Relaxed structures: Cd

In pure Cd, every Cd atom was replaced by Mg or Ag. Each began in the structure of Cd, and the atoms and the lattice relaxed within its symmetry.

Cd (P63/mmc), relaxed in r2SCAN (VASP):
{"group": "P6_3/mmc", "cell": {"a": 2.992, "c": 5.651}, "sites": [["Cd", "2c", "1/3", "2/3", 0.25]]}

Cd (P63/mmc), relaxed in PBE (SIESTA):
{"group": "P6_3/mmc", "cell": {"a": 3.05, "c": 5.5}, "sites": [["Cd", "2c", "1/3", "2/3", 0.25]]}

Ag (P63/mmc), relaxed in RPBE (VASP):
{"group": "P6_3/mmc", "cell": {"a": 2.963, "c": 4.918}, "sites": [["Ag", "2c", "1/3", "2/3", 0.25]]}

Ag (P63/mmc), relaxed in PBE (SIESTA):
{"group": "P6_3/mmc", "cell": {"a": 2.933, "c": 4.868}, "sites": [["Ag", "2c", "1/3", "2/3", 0.25]]}
